Relaxed structures from a DFT study of Si on O's site in Cu2O (Pn-3m)

They can include metastable forms and reference structures, such as a clean host or a free molecule. Learned potentials proposed many of the starting structures, and made any amorphous part.

A periodic cell (80 Cu, 39 O and 1 Si atoms, charge +1, atomic moments summing to 0.9 μB), relaxed in r2SCAN:
120
Lattice="4.2466 8.4931 8.4931 8.4931 -4.2466 8.4931 4.2466 8.4931 -8.4931" pbc="T T T"
Cu 5.845 8.395 -6.155
Cu 6.402 6.369 -4.3
Cu 6.339 10.578 -4.064
O 5.363 5.324 -3.204
O 5.206 9.483 -3.091
Cu 2.193 4.36 -2.31
Cu 6.447 4.275 -2.131
Cu 8.535 6.286 -2.133
Cu 4.261 6.357 -2.13
Cu 6.339 8.44 -2.081
Cu 8.445 10.63 -2.083
O 3.452 3.409 -1.386
O 7.47 7.376 -1.094
O 7.46 11.745 -0.989
Cu 2.095 2.094 -0.948
Cu 4.397 4.347 -0.125
Cu 6.383 2.175 0.037
Cu 8.601 4.268 0.018
Cu 6.423 6.352 0.03
Cu 10.698 6.401 -0.024
Cu 4.231 8.461 -0.004
Cu 8.505 8.467 -0.031
Cu 6.388 10.631 0.016
Cu 10.597 10.592 0.006
Cu 0.432 0.488 0.066
Cu 8.515 12.834 0.061
O 5.31 9.536 1.032
O 5.22 1.165 1.057
O 5.368 5.293 1.12
O 9.664 5.345 1.078
O 9.563 9.504 1.065
O 9.601 13.892 1.119
Si 1.898 1.847 1.212
Cu 8.501 2.123 2.118
Cu 8.52 6.347 2.116
Cu 10.63 8.402 2.088
Cu 6.37 8.459 2.086
Cu 8.504 10.617 2.08
Cu 10.659 12.754 2.119
Cu 4.16 2.151 2.223
Cu 2.129 4.097 2.243
Cu 6.391 4.195 2.175
Cu 10.62 4.225 2.181
Cu 4.239 6.287 2.172
Cu 8.456 14.849 2.2
Cu 12.681 5.854 2.355
O 3.104 -1.037 3.051
O 11.696 7.302 3.106
O 11.742 11.646 3.119
O 7.459 11.738 3.106
O 7.41 3.104 3.245
O 7.392 7.363 3.159
O 11.561 3.078 3.279
O 3.229 3.2 3.465
Cu 6.374 10.615 4.076
Cu 8.324 -0.085 4.167
Cu 4.133 -0.028 4.199
Cu 10.607 6.325 4.235
Cu 8.504 8.415 4.179
Cu 12.671 8.385 4.236
Cu 10.681 10.557 4.155
Cu 8.548 12.762 4.197
Cu 10.424 2.036 4.27
Cu 6.275 2.068 4.259
Cu 8.467 4.182 4.307
Cu 6.333 6.406 4.322
Cu 12.794 12.643 4.265
Cu 12.625 4.146 4.36
Cu 4.231 4.334 4.483
O 5.304 9.543 5.124
O 9.631 9.456 5.191
O 5.17 1.024 5.299
O 9.331 0.967 5.288
O 9.545 5.278 5.329
O 13.694 9.451 5.343
O 13.869 13.671 5.358
O 5.257 5.471 5.491
Cu 8.682 10.697 6.15
Cu 8.454 -2.148 6.203
Cu 6.347 8.471 6.233
Cu 6.311 -0.004 6.325
Cu 8.36 2.091 6.365
Cu 10.588 4.212 6.416
Cu 8.504 6.373 6.383
Cu 10.623 8.441 6.357
Cu 14.806 8.452 6.42
Cu 12.726 10.604 6.407
Cu 6.325 4.331 6.469
Cu 12.684 6.35 6.461
Cu 15.011 12.8 6.527
Cu 4.291 6.582 6.606
O 7.456 -1.049 7.324
O 7.427 7.485 7.382
O 11.653 3.124 7.456
O 7.388 3.199 7.454
O 11.645 7.449 7.515
O 11.729 11.717 7.479
O 16.146 11.982 7.741
Cu 8.583 -0.117 8.453
Cu 10.644 2.025 8.539
Cu 8.492 4.215 8.516
Cu 10.592 6.344 8.537
Cu 6.387 6.471 8.522
Cu 8.385 8.634 8.461
Cu 12.743 8.554 8.497
Cu 14.998 10.801 8.585
O 13.845 9.656 9.479
O 9.619 0.903 9.586
O 9.558 5.252 9.594
Cu 14.89 8.56 10.533
Cu 8.54 2.024 10.587
Cu 10.587 4.147 10.646
Cu 8.447 6.337 10.586
Cu 12.686 6.33 10.555
Cu 10.476 8.481 10.555
O 11.535 7.356 11.565
O 11.602 3.04 11.715
Cu 12.687 4.16 12.692
Cu 10.591 6.262 12.714
Cu 10.534 1.986 12.773

A periodic cell (36 Cu, 17 O and 1 Si atoms, charge +1, atomic moments summing to 0.9 μB), relaxed in r2SCAN:
54
Lattice="0 -4.2466 -8.4931 -8.4931 0 4.2466 -4.2466 8.4931 0" pbc="T T T"
O -3.162 1.09 -7.496
Cu -4.132 -2.101 -6.392
Cu -4.259 2.079 -6.392
Cu -6.247 4.259 -6.333
Cu -2.232 0.121 -6.223
O -9.367 2.968 -5.448
O -5.239 -1.096 -5.294
O -5.343 3.055 -5.26
O -1.319 -0.88 -4.978
Cu -6.131 -2.643 -4.565
Cu -12.162 4.235 -4.444
Cu -8.492 0.004 -4.299
Cu -10.553 2.069 -4.349
Cu -2.225 2.221 -4.325
Cu -8.518 4.123 -4.275
Cu -4.19 -0.007 -4.22
Cu -6.462 2.091 -4.166
Cu -4.287 4.145 -4.189
Cu -2.356 -2.034 -4.002
Si -8.013 -2.233 -3.38
O -3.1 1.062 -3.154
O -7.598 1.117 -3.092
O -7.671 5.264 -3.103
Cu -8.747 2.248 -2.167
Cu -4.199 2.154 -2.169
Cu -11.021 4.705 -2.225
Cu -4.485 -2.102 -2.101
Cu -6.503 0.042 -2.055
Cu -6.497 4.248 -2.11
Cu -2.023 0.075 -2.007
Cu -4.286 6.43 -2.015
Cu -8.618 -2.283 -1.295
O -9.909 3.391 -1.274
O -5.293 3.229 -1.155
O -5.343 -0.922 -0.984
O -5.21 7.551 -0.868
Cu -8.685 4.258 -0.18
Cu -4.056 0.055 -0.053
Cu -1.911 2.153 -0.055
Cu -6.24 2.109 -0.047
Cu -4.261 4.287 -0.047
Cu -6.292 6.348 0.019
Cu -10.664 6.401 -0.005
Cu -8.554 0.11 0.163
O -7.361 5.076 0.845
O -7.231 1.027 1.056
O -2.985 1.121 1.054
O -11.808 5.378 1.059
Cu -6.164 -0.14 2.021
Cu -6.278 4.116 2.007
Cu -10.663 4.259 1.963
Cu -8.358 6.136 1.962
Cu -8.323 2.07 2.154
O -9.522 3.253 2.97

A periodic cell (36 Cu, 17 O and 1 Si atoms), relaxed in r2SCAN:
54
Lattice="0 -4.2466 -8.4931 -8.4931 0 4.2466 -4.2466 8.4931 0" pbc="T T T"
Cu -4.397 3.333 -8.166
O -3.069 0.869 -7.419
Cu -4.09 -2.131 -6.379
Cu -6.244 4.162 -6.385
Cu -6.34 -0.08 -6.322
Cu -1.96 -0.059 -6.266
Cu -4.22 1.814 -6.247
O -5.154 -1.068 -5.305
O -5.318 3.001 -5.26
O -0.848 -1.026 -5.15
Cu -10.655 2.044 -4.36
Cu -8.644 4.239 -4.415
Cu -2.055 -2.133 -4.268
Cu -4.056 0.021 -4.262
Cu -8.499 0.064 -4.34
Cu -4.278 4.197 -4.294
Cu -6.485 2.111 -4.17
Si -7.641 -3.145 -3.761
Cu -6.252 -1.373 -3.773
O -7.532 5.284 -3.351
O -7.548 1.114 -3.068
O -3.139 1.159 -3.112
Cu -11.1 3.794 -2.382
Cu -8.125 -1.554 -2.265
Cu -4.356 6.228 -2.255
Cu -4.206 -2.057 -2.219
Cu -6.488 4.248 -2.197
Cu -2.163 -0.065 -2.142
Cu -4.291 2.181 -2.065
Cu -8.615 2.263 -2.099
Cu -6.325 0.237 -1.891
O -9.732 3.387 -1.154
O -5.511 7.158 -1.17
O -5.136 -0.963 -1.036
O -5.436 3.223 -1.048
Cu -1.912 2.207 -0.075
Cu -4.126 0.162 0.043
Cu -8.258 0.347 -0.047
Cu -6.551 2.038 0.004
Cu -10.538 2.195 0.042
Cu -8.563 4.213 0.029
Cu -4.234 4.15 0.003
Cu -6.578 6.173 -0.043
Cu -10.591 6.545 -0.035
O -11.667 5.353 0.891
O -2.923 1.136 1.063
O -7.521 5.213 1.204
Cu -8.344 2.128 1.632
Cu -6.494 0.217 1.668
Cu -10.6 4.316 2.012
Cu -8.633 6.38 2.13
O -9.447 3.226 2.95
O -9.793 7.524 2.989
O -7.75 0.945 3.138

A periodic cell (36 Cu, 17 O and 1 Si atoms, charge +2), relaxed in HSE06:
54
Lattice="0 -4.2466 -8.4931 -8.4931 0 4.2466 -4.2466 8.4931 0" pbc="T T T"
O -3.178 1.118 -7.512
Cu -4.175 -2.132 -6.384
Cu -4.23 2.163 -6.419
Cu -6.24 4.262 -6.346
Cu -2.288 0.147 -6.227
O -9.383 2.977 -5.438
O -5.299 -1.133 -5.292
O -5.305 3.115 -5.262
O -1.468 -0.747 -4.856
Cu -6.209 -2.582 -4.464
Cu -12.238 4.168 -4.47
Cu -10.539 2.07 -4.335
Cu -2.207 2.158 -4.271
Cu -8.514 4.104 -4.275
Cu -8.41 -0.141 -4.233
Cu -4.299 -0.004 -4.205
Cu -6.4 2.066 -4.195
Cu -4.245 4.183 -4.211
Cu -2.435 -2.023 -3.971
Si -8.05 -2.46 -3.145
O -7.517 1.02 -3.14
O -3.191 1.052 -3.148
O -7.671 5.208 -3.09
Cu -10.684 4.349 -2.509
Cu -6.482 -0.061 -2.078
Cu -2.109 0.029 -2.053
Cu -8.646 2.113 -2.136
Cu -4.236 2.13 -2.13
Cu -6.466 4.225 -2.107
Cu -8.734 6.307 -2.076
Cu -4.289 6.365 -2.086
Cu -8.767 -2.113 -1.172
O -9.78 3.254 -1.204
O -5.29 3.218 -1.12
O -5.386 -1.037 -0.97
O -5.233 7.51 -0.986
Cu -8.581 4.166 -0.13
Cu -4.236 4.274 -0.053
Cu -4.131 -0.01 -0.026
Cu -1.922 2.048 0.003
Cu -6.251 2.101 -0.035
Cu -10.68 6.309 0.021
Cu -6.302 6.34 -0.039
Cu -8.577 0.15 0.181
O -7.345 5.118 0.876
O -7.219 1.006 1.071
O -3.046 1.069 1.068
O -11.717 5.259 1.116
Cu -6.163 -0.142 2.033
Cu -6.292 4.137 2.031
Cu -8.355 6.165 1.977
Cu -8.306 2.051 2.122
Cu -10.573 4.17 2.096
O -9.438 3.113 3.119

A periodic cell (36 Cu, 17 O and 1 Si atoms, charge +1, net moment 1 μB), relaxed in HSE06:
54
Lattice="0 -4.2466 -8.4931 -8.4931 0 4.2466 -4.2466 8.4931 0" pbc="T T T"
O -3.096 0.909 -7.409
Cu -4.205 1.947 -6.358
Cu -6.212 4.179 -6.414
Cu -4.044 -2.112 -6.325
Cu -6.321 -0.127 -6.251
Cu -1.994 -0.107 -6.321
O -0.929 -1.201 -5.284
O -5.305 3.007 -5.326
O -9.637 3.17 -5.339
O -5.135 -1.114 -5.235
Cu -4.253 4.21 -4.399
Cu -2.11 -2.204 -4.258
Cu -4.088 0.044 -4.248
Cu -10.621 2.045 -4.248
Cu -6.427 2.06 -4.207
Cu -8.629 4.262 -4.25
Si -8.022 -2.942 -4.088
Cu -8.151 -0.49 -4.054
Cu -6.064 -1.868 -3.719
O -3.05 1.172 -3.208
O -7.532 5.298 -3.2
O -7.502 1.094 -3.08
Cu -10.985 4.288 -2.547
Cu -4.421 6.236 -2.274
Cu -2.177 -0.086 -2.184
Cu -8.618 2.239 -2.162
Cu -4.196 2.163 -2.152
Cu -6.456 4.201 -2.15
Cu -7.951 -1.972 -2.007
Cu -6.308 0.159 -2.007
Cu -8.455 6.401 -2.04
O -9.747 3.414 -1.284
O -5.637 7.072 -1.187
O -5.325 3.17 -1.096
O -5.179 -0.919 -0.982
Cu -10.603 2.268 -0.116
Cu -8.494 -0.014 0.035
Cu -6.391 2.144 0.009
Cu -1.969 2.219 -0.03
Cu -8.628 4.227 -0.044
Cu -4.215 4.165 -0.009
Cu -6.574 6.079 0.032
Cu -10.548 6.475 -0.028
Cu -4.072 0.112 0.055
Cu -4.317 7.691 0.06
O -11.734 5.386 0.845
O -7.499 1.138 1.097
O -2.94 1.126 1.081
O -7.541 5.065 1.221
Cu -10.712 4.384 2.001
Cu -8.552 2.24 2.149
Cu -6.485 0.071 2.212
Cu -8.553 6.286 2.173
O -9.628 3.421 3.102

A periodic cell (36 Cu, 17 O and 1 Si atoms), relaxed in HSE06:
54
Lattice="0 -4.2466 -8.4931 -8.4931 0 4.2466 -4.2466 8.4931 0" pbc="T T T"
O -1.028 -3.427 -7.543
O -3.294 1.179 -7.337
Cu -4.264 -2.166 -6.548
Cu -6.311 -0.047 -6.351
Cu -6.835 4.485 -6.393
Cu -2.217 0.054 -6.33
Cu -4.426 2.238 -6.309
O -9.571 3.032 -5.375
O -5.295 -1.13 -5.266
O -5.614 3.245 -5.297
O -1.14 -0.97 -5.228
Cu -6.512 -2.469 -4.732
Cu -2.281 -2.099 -4.303
Cu -2.144 2.156 -4.256
Cu -8.591 4.206 -4.343
Cu -4.378 4.172 -4.252
Cu -4.305 -0.001 -4.2
Cu -10.696 2.137 -4.223
Cu -6.494 2.059 -4.198
Cu -8.517 -0.164 -4.148
O -7.644 5.343 -3.255
Si -7.952 -3.237 -3.209
O -3.235 1.116 -3.175
O -7.436 0.9 -3.09
Cu -4.272 6.178 -2.297
Cu -2.185 -0.034 -2.199
Cu -6.499 4.319 -2.214
Cu -4.299 -2.059 -2.067
Cu -8.523 2.074 -2.136
Cu -4.276 2.186 -2.103
Cu -6.306 -0.045 -1.968
Cu -10.758 4.603 -1.626
Cu -8.074 -2.014 -1.34
O -5.359 7.268 -1.309
O -5.347 3.339 -1.15
O -9.581 3.207 -1.117
O -5.135 -0.946 -0.851
Cu -6.349 2.242 -0.059
Cu -6.34 6.31 -0.089
Cu -8.558 0.139 0.038
Cu -8.464 4.205 -0.022
Cu -4.244 4.275 0.034
Cu -4.219 0.403 0.185
Cu -2.497 2.115 0.248
Cu -10.39 6.378 0.198
O -7.378 1.159 1.024
O -11.58 5.155 0.998
O -7.348 5.249 1.031
Cu -6.134 0.014 1.915
Cu -8.559 2.158 2.114
Cu -8.412 6.284 2.106
Cu -10.608 4.139 2.187
Cu -8.105 -0.114 3.345
O -9.661 3.067 3.319

A periodic cell (36 Cu, 17 O and 1 Si atoms, charge -1, net moment 1 μB), relaxed in HSE06:
54
Lattice="0 -4.2466 -8.4931 -8.4931 0 4.2466 -4.2466 8.4931 0" pbc="T T T"
O -3.246 1.306 -7.532
Cu -4.194 -2.09 -6.455
Cu -2.368 0.219 -6.356
Cu -4.243 2.332 -6.355
Cu -6.294 4.301 -6.269
O -5.3 -0.994 -5.498
O -9.362 3.257 -5.278
O -5.27 3.273 -5.15
O -1.52 -0.775 -5.088
Cu -3.812 4.598 -4.863
Cu -6.438 -2.198 -4.575
Cu -8.474 -0.028 -4.341
Cu -4.372 -0.001 -4.264
Cu -10.531 2.269 -4.268
Cu -6.294 2.119 -4.2
Cu -2.112 1.949 -4.088
Cu -8.37 4.261 -4.1
Cu -2.35 -2.008 -4.028
O -7.315 0.921 -3.286
O -3.328 0.978 -3.11
O -7.458 5.332 -2.924
Si -7.258 -3.05 -2.695
Cu -6.752 -0.685 -2.296
Cu -9.168 6.035 -2.253
Cu -2.162 0.018 -2.052
Cu -8.283 1.851 -2.071
Cu -4.28 2.094 -2.05
Cu -4.236 6.438 -2.109
Cu -6.34 4.25 -1.99
Cu -8.965 -1.886 -1.925
Cu -10.309 3.778 -1.921
O -5.282 -0.982 -1.021
O -5.258 3.179 -0.978
O -5.224 7.552 -1.034
O -9.24 2.723 -0.791
Cu -4.169 0.024 0.004
Cu -6.305 2.06 0.033
Cu -2.055 2.134 -0.007
Cu -4.221 4.355 -0.027
Cu -6.308 6.482 -0.024
Cu -8.587 -0.006 0.06
Cu -8.392 4.117 0.05
Cu -10.557 6.48 0.116
O -7.429 5.4 0.939
O -7.375 0.978 1.052
O -3.078 1.063 1.082
O -11.68 5.372 1.098
Cu -6.356 4.346 1.987
Cu -6.229 0.002 2.122
Cu -8.445 2.098 2.083
Cu -10.625 4.282 2.09
Cu -8.4 6.432 2.094
O -9.563 3.182 3.092
Cu -8.181 0.244 3.969

A periodic cell (36 Cu, 17 O and 1 Si atoms, charge -2), relaxed in HSE06:
54
Lattice="0 -4.2466 -8.4931 -8.4931 0 4.2466 -4.2466 8.4931 0" pbc="T T T"
O -3.378 1.229 -7.523
Cu -5.714 4.517 -6.666
Cu -4.133 -2.159 -6.406
Cu -2.347 0.265 -6.368
Cu -6.275 -0.038 -6.309
Cu -4.413 2.209 -6.321
O -5.142 -1.093 -5.331
O -9.484 3.145 -5.292
O -5.396 3.23 -5.15
O -1.41 -0.618 -5.079
Cu -3.772 4.471 -5.042
Cu -4.263 0.129 -4.276
Cu -10.703 2.232 -4.268
Cu -2.263 -1.98 -4.192
Cu -6.422 2.057 -4.242
Cu -8.393 4.191 -4.247
Cu -5.975 -2.312 -4.109
Cu -8.053 -0.988 -3.926
O -7.483 0.872 -3.346
O -3.233 1.277 -3.261
O -7.382 5.279 -3.165
Si -7.711 -3.227 -3.061
Cu -2.28 0.062 -2.263
Cu -4.337 6.232 -2.325
Cu -6.392 -0.07 -2.17
Cu -8.361 1.967 -2.195
Cu -10.178 4.262 -2.187
Cu -4.307 2.173 -2.11
Cu -6.366 4.179 -2.113
Cu -8.458 6.361 -2.096
Cu -8.732 -1.788 -1.716
O -5.587 7.221 -1.427
O -5.284 -1.045 -1.041
O -9.235 3.07 -1.033
O -5.376 3.122 -0.992
Cu -4.458 8.259 -0.337
Cu -6.433 6.299 -0.086
Cu -4.228 -0.004 0.021
Cu -2.151 2.178 -0.017
Cu -10.546 2.257 -0.034
Cu -4.306 4.253 -0.024
Cu -10.601 6.346 -0.011
Cu -8.589 0.194 0.141
Cu -6.382 2.068 0.113
Cu -8.338 4.2 0.082
O -3.118 1.006 1.043
O -11.672 5.209 0.978
O -7.428 1.077 1.236
O -7.34 5.298 1.156
Cu -10.612 4.279 2.116
Cu -8.441 6.349 2.147
Cu -6.355 -0.023 2.23
Cu -8.55 2.161 2.236
O -9.578 3.313 3.242

A periodic cell (36 Cu, 17 O and 1 Si atoms, charge +2), relaxed in DD-RSH-CAM:
54
Lattice="0 -4.2466 -8.4931 -8.4931 0 4.2466 -4.2466 8.4931 0" pbc="T T T"
O -3.156 1.111 -7.523
Cu -4.151 -2.12 -6.403
Cu -4.202 2.176 -6.449
Cu -6.232 4.256 -6.393
Cu -2.283 0.148 -6.223
O -9.409 3.008 -5.436
O -5.264 -1.112 -5.316
O -5.287 3.129 -5.309
O -1.502 -0.721 -4.815
Cu -6.198 -2.557 -4.468
Cu -10.535 2.076 -4.337
Cu -8.526 4.105 -4.27
Cu -4.228 4.179 -4.254
Cu -8.404 -0.122 -4.225
Cu -4.288 0.017 -4.211
Cu -6.368 2.072 -4.225
Cu -2.188 2.147 -4.241
Cu -2.46 -2.023 -3.963
O -7.476 1.013 -3.161
Si -8.063 -2.449 -3.145
O -3.212 1.074 -3.124
O -7.673 5.189 -3.091
Cu -10.674 4.316 -2.457
Cu -6.478 -0.101 -2.108
Cu -2.13 0.018 -2.064
Cu -8.594 2.085 -2.119
Cu -4.254 2.141 -2.109
Cu -6.467 4.213 -2.106
Cu -8.732 6.279 -2.074
Cu -4.295 6.338 -2.125
O -9.721 3.21 -1.166
Cu -8.8 -2.078 -1.147
O -5.301 3.219 -1.1
O -5.402 -1.071 -0.989
O -5.248 7.475 -1.032
Cu -8.546 4.151 -0.096
Cu -4.224 4.272 -0.055
Cu -6.316 6.333 -0.056
Cu -4.159 -0.024 -0.039
Cu -1.932 2.047 0.007
Cu -6.271 2.105 -0.026
Cu -10.686 6.283 0.003
Cu -8.6 0.169 0.207
O -7.353 5.15 0.912
O -3.053 1.057 1.044
O -7.24 1.025 1.085
O -11.712 5.234 1.091
Cu -6.188 -0.126 2.03
Cu -6.278 4.166 2.041
Cu -8.367 6.202 1.994
Cu -8.313 2.071 2.146
Cu -10.577 4.168 2.115
O -9.439 3.124 3.167
Cu -12.266 8.402 4.014

A periodic cell (36 Cu, 17 O and 1 Si atoms, charge -1, net moment 1 μB), relaxed in DD-RSH-CAM:
54
Lattice="0 -4.2466 -8.4931 -8.4931 0 4.2466 -4.2466 8.4931 0" pbc="T T T"
O -3.265 1.292 -7.499
Cu -4.196 2.543 -6.505
Cu -4.278 -2.06 -6.4
Cu -2.325 0.241 -6.335
Cu -6.389 4.359 -6.327
O -5.398 -1.051 -5.384
O -9.35 3.141 -5.295
O -5.354 3.248 -5.273
O -1.419 -0.704 -5.077
Cu -6.517 -2.356 -4.499
Cu -4.064 4.51 -4.53
Cu -8.437 -0.115 -4.271
Cu -4.411 0.027 -4.286
Cu -6.346 2.093 -4.265
Cu -10.525 2.199 -4.266
Cu -8.373 4.231 -4.191
Cu -2.328 -1.972 -4.115
Cu -2.061 1.987 -4.047
O -7.316 0.899 -3.253
O -3.419 1.114 -3.193
O -7.498 5.37 -3.06
Si -11.659 5.159 -2.666
Cu -9.329 5.878 -2.388
Cu -2.305 0.063 -2.188
Cu -4.216 6.412 -2.215
Cu -6.293 -0.138 -2.133
Cu -4.358 2.212 -2.108
Cu -6.388 4.311 -2.1
Cu -8.249 1.865 -2.022
Cu -8.787 -1.855 -1.789
Cu -10.32 3.707 -1.721
O -5.352 7.509 -1.314
O -5.153 -1.078 -1.057
O -5.337 3.273 -1.02
O -9.117 2.72 -0.669
Cu -6.331 6.498 -0.173
Cu -4.18 0.042 -0.005
Cu -6.279 2.084 0.033
Cu -2.101 2.164 -0.008
Cu -4.249 4.376 -0.038
Cu -8.512 0.052 0.113
Cu -8.279 4.153 0.095
Cu -10.482 6.421 0.059
O -7.286 5.433 0.945
O -7.281 0.986 1.12
O -3.184 1.161 1.064
O -11.554 5.353 1.126
Cu -6.3 4.341 2.029
Cu -8.406 2.038 2.141
Cu -10.545 4.252 2.138
Cu -8.337 6.399 2.067
Cu -6.206 -0.073 2.153
O -9.51 3.134 3.132
Cu -8.46 0.029 4.069

A periodic cell (36 Cu, 17 O and 1 Si atoms, charge -2), relaxed in DD-RSH-CAM:
54
Lattice="0 -4.2466 -8.4931 -8.4931 0 4.2466 -4.2466 8.4931 0" pbc="T T T"
O -3.314 1.19 -7.504
Cu -5.785 4.49 -6.637
Cu -4.127 -2.13 -6.414
Cu -4.37 2.196 -6.352
Cu -6.253 -0.036 -6.31
Cu -2.303 0.236 -6.327
O -5.116 -1.072 -5.327
O -9.491 3.113 -5.324
O -5.394 3.185 -5.188
O -1.4 -0.629 -5.002
Cu -3.833 4.465 -4.976
Cu -4.237 0.138 -4.267
Cu -10.652 2.175 -4.27
Cu -8.425 4.172 -4.284
Cu -6.034 -2.289 -4.175
Cu -2.282 -2 -4.166
Cu -6.416 2.05 -4.246
Cu -8.097 -0.917 -3.935
O -7.454 0.889 -3.31
O -3.235 1.28 -3.23
O -7.451 5.261 -3.189
Si -7.745 -3.215 -3.055
Cu -4.348 6.238 -2.316
Cu -2.291 0.056 -2.244
Cu -8.353 1.964 -2.171
Cu -10.239 4.203 -2.153
Cu -6.395 4.195 -2.151
Cu -6.361 -0.048 -2.147
Cu -4.309 2.225 -2.128
Cu -8.492 6.346 -2.106
Cu -8.775 -1.778 -1.721
O -5.605 7.206 -1.419
O -5.265 -1.038 -1.034
O -9.244 3.048 -1.017
O -5.372 3.187 -1.02
Cu -4.481 8.252 -0.326
Cu -6.442 6.282 -0.083
Cu -4.222 0.015 0.016
Cu -10.539 2.236 -0.003
Cu -2.149 2.181 -0.047
Cu -4.285 4.276 -0.029
Cu -10.585 6.376 0.003
Cu -6.35 2.101 0.076
Cu -8.334 4.176 0.082
Cu -8.564 0.192 0.184
O -3.133 1.044 1.024
O -11.658 5.254 0.991
O -7.333 5.269 1.149
O -7.37 1.102 1.213
Cu -10.613 4.288 2.101
Cu -8.422 6.32 2.145
Cu -6.332 -0.026 2.206
Cu -8.51 2.162 2.213
O -9.582 3.29 3.19

A periodic cell (36 Cu and 18 O atoms), relaxed in HSE06:
54
Lattice="0 -4.2466 -8.4931 -8.4931 0 4.2466 -4.2466 8.4931 0" pbc="T T T"
O -3.223 1.106 -7.454
Cu -4.258 -2.117 -6.357
Cu -2.156 0.049 -6.394
Cu -4.272 2.159 -6.373
Cu -6.381 4.269 -6.362
Cu -6.366 -0.001 -6.346
O -5.321 -1.073 -5.28
O -1.087 -1.009 -5.335
O -9.542 3.203 -5.301
O -5.324 3.21 -5.292
Cu -2.125 -2.084 -4.259
Cu -8.512 0.012 -4.255
Cu -4.253 0.02 -4.253
Cu -10.627 2.151 -4.255
Cu -6.398 -2.127 -4.226
Cu -6.381 2.135 -4.238
Cu -8.478 4.268 -4.241
Cu -4.253 4.279 -4.242
O -7.473 -3.184 -3.171
O -7.445 1.066 -3.185
O -3.187 1.114 -3.227
O -7.406 5.331 -3.186
Cu -2.146 0.038 -2.159
Cu -8.526 -2.091 -2.13
Cu -4.23 -2.105 -2.13
Cu -6.374 0.011 -2.127
Cu -4.253 2.143 -2.14
Cu -8.49 2.151 -2.132
Cu -10.622 4.271 -2.118
Cu -6.365 4.254 -2.119
Cu -4.266 6.405 -2.138
O -5.299 -1.045 -1.074
O -9.54 3.244 -1.087
O -5.322 3.174 -1.056
O -5.351 7.457 -1.089
Cu -8.51 0.029 -0.006
Cu -4.246 0.02 -0.004
Cu -0.039 0.014 -0.008
Cu -6.383 2.121 0.014
Cu -2.143 2.147 -0.009
Cu -10.607 2.175 -0.029
Cu -8.473 4.279 0.001
Cu -4.273 4.263 -0.007
Cu -10.611 6.4 -0.005
Cu -6.379 6.387 -0.001
O -7.442 1.063 1.08
O -3.192 1.084 1.064
O -7.411 5.32 1.084
O -11.682 5.351 1.057
Cu -6.368 0.009 2.134
Cu -8.509 2.135 2.125
Cu -10.629 4.279 2.111
Cu -8.478 6.384 2.136
O -9.579 3.206 3.169

A periodic cell (36 Cu, 17 O and 1 Si atoms, charge -1, net moment 1 μB), relaxed in HSE06:
54
Lattice="0 -4.2466 -8.4931 -8.4931 0 4.2466 -4.2466 8.4931 0" pbc="T T T"
O -3.23 1.245 -7.573
Cu -4.18 2.402 -6.467
Cu -4.236 -2.053 -6.413
Cu -2.341 0.201 -6.367
Cu -6.332 4.326 -6.283
O -5.361 -1.02 -5.412
O -9.332 3.216 -5.272
O -5.316 3.202 -5.24
O -1.472 -0.729 -5.06
Cu -6.488 -2.284 -4.544
Cu -8.509 -0.108 -4.353
Cu -4.137 4.366 -4.367
Cu -6.358 2.06 -4.268
Cu -10.507 2.221 -4.283
Cu -4.371 -0.008 -4.247
Cu -2.094 1.938 -4.069
Cu -8.378 4.287 -4.121
Cu -2.365 -1.956 -4.035
O -7.385 0.883 -3.301
O -3.321 0.977 -3.106
O -7.538 5.42 -2.945
Si -7.376 -3.162 -2.666
Cu -9.368 5.913 -2.317
Cu -6.336 -0.136 -2.161
Cu -4.199 6.439 -2.15
Cu -2.151 0.02 -2.057
Cu -8.32 1.861 -2.082
Cu -4.305 2.136 -2.118
Cu -6.402 4.315 -2.069
Cu -8.91 -1.916 -1.781
Cu -10.428 3.751 -1.758
O -5.141 -1.001 -1.064
O -5.308 3.237 -1.083
O -5.226 7.509 -1.077
O -9.218 2.726 -0.754
Cu -4.243 4.348 -0.088
Cu -4.122 0.055 0.015
Cu -6.281 2.088 -0.027
Cu -2.079 2.164 -0.02
Cu -10.49 6.51 0.036
Cu -6.29 6.468 -0.033
Cu -8.531 0.033 0.075
Cu -8.355 4.119 0.057
O -7.386 5.389 0.948
O -7.283 0.986 1.046
O -11.603 5.425 1.04
O -3.105 1.141 1.106
Cu -10.599 4.285 2.041
Cu -6.353 4.319 2.017
Cu -6.182 -0.021 2.128
Cu -8.405 2.068 2.067
Cu -8.367 6.416 2.09
O -9.575 3.142 3.031
Cu -8.182 0.175 3.938

A periodic cell (36 Cu, 17 O and 1 Si atoms, charge -1, net moment 1 μB), relaxed in HSE06:
54
Lattice="0 -4.2466 -8.4931 -8.4931 0 4.2466 -4.2466 8.4931 0" pbc="T T T"
Cu -1.469 -2.533 -8.129
O -3.438 1.092 -7.406
Cu -4.107 2.784 -6.698
Cu -4.267 -2.128 -6.297
Cu -2.343 0.217 -6.252
Cu -6.49 4.212 -6.276
Cu -6.349 -0.071 -6.245
O -5.349 -1.158 -5.168
O -9.589 2.998 -5.24
O -5.378 3.162 -5.243
O -1.288 -0.611 -5.017
Cu -4.061 4.591 -4.918
Cu -8.479 4.111 -4.26
Cu -2.199 -2.018 -4.239
Cu -8.617 -0.089 -4.194
Cu -4.325 0.044 -4.22
Cu -10.769 2.005 -4.245
Cu -6.39 2.056 -4.221
Cu -6.099 -2.43 -3.977
O -3.251 1.217 -3.279
O -7.415 5.246 -3.268
O -7.451 0.938 -3.195
Si -7.918 -3.384 -3.027
Cu -4.305 6.179 -2.376
Cu -2.292 0 -2.297
Cu -4.325 2.154 -2.164
Cu -6.395 4.175 -2.187
Cu -10.256 4.32 -2.202
Cu -6.361 -0.072 -2.106
Cu -8.394 2.06 -2.096
Cu -8.425 6.331 -2.144
Cu -8.689 -1.662 -1.876
O -5.614 7.118 -1.507
O -5.209 -1.059 -1.058
O -5.384 3.135 -1.068
O -9.353 3.167 -1.006
Cu -4.465 8.183 -0.461
Cu -6.424 6.237 -0.122
Cu -4.229 0.037 0.045
Cu -10.584 2.24 -0.018
Cu -4.362 4.218 -0.003
Cu -10.515 6.346 -0.018
Cu -6.338 2.127 0.122
Cu -8.357 4.226 0.098
Cu -8.485 0.222 0.207
O -11.595 5.206 0.922
O -3.209 1.109 1.108
O -7.314 5.293 1.163
O -7.324 1.127 1.294
Cu -10.68 4.166 2.1
Cu -8.452 6.294 2.184
Cu -6.349 -0.08 2.266
Cu -8.532 2.11 2.299
O -9.729 3.139 3.248
